Relaxed structures: BiSbTe3

In a sheet of BiSbTe3, every Bi atom was replaced by Sc, Ga or In. Each began in the structure of BiSbTe3, and the atoms and the in-plane lattice relaxed within its symmetry.

A sheet of ScSbTe3, relaxed in PBE (GPAW):
10
Lattice="4.1893 0 0 0 7.4558 0 0 0 20.1632" pbc="T T F"
Te 2.095 3.527 6.471
Te 0 0.038 6.58
Sb 0 4.949 7.932
Sc 2.095 1.13 8.322
Te 0 2.365 10.034
Te 2.095 6.283 10.13
Sc 0 0.062 11.841
Sb 2.095 3.699 12.231
Te 2.095 1.153 13.583
Te 0 5.12 13.693

A sheet of GaSbTe3, unstable to distortion according to a learned potential, relaxed in PBE (GPAW):
10
Lattice="4.1424 0 0 0 7.2015 0 0 0 20.0124" pbc="T T F"
Te 2.071 4.011 6.326
Te 0 0.295 6.403
Ga 2.071 1.632 7.6
Sb 0 4.987 8.218
Te 0 2.25 9.657
Te 2.071 6.102 10.355
Sb 2.071 3.366 11.794
Ga 0 6.72 12.413
Te 2.071 0.856 13.61
Te 0 4.341 13.687

A sheet of InSbTe3, held on the lattice of BiSbTe3, relaxed in PBE (GPAW):
10
Lattice="4.3591 0 0 0 7.5661 0 0 0 20.4583" pbc="T T F"
Te 0 0.002 6.709
Te 2.18 3.807 6.672
In 2.18 1.254 8.268
Sb 0 5.057 8.285
Te 0 2.384 10.178
Te 2.18 6.391 10.28
Sb 2.18 3.718 12.173
In 0 7.521 12.19
Te 2.18 1.207 13.749
Te 0 4.968 13.786
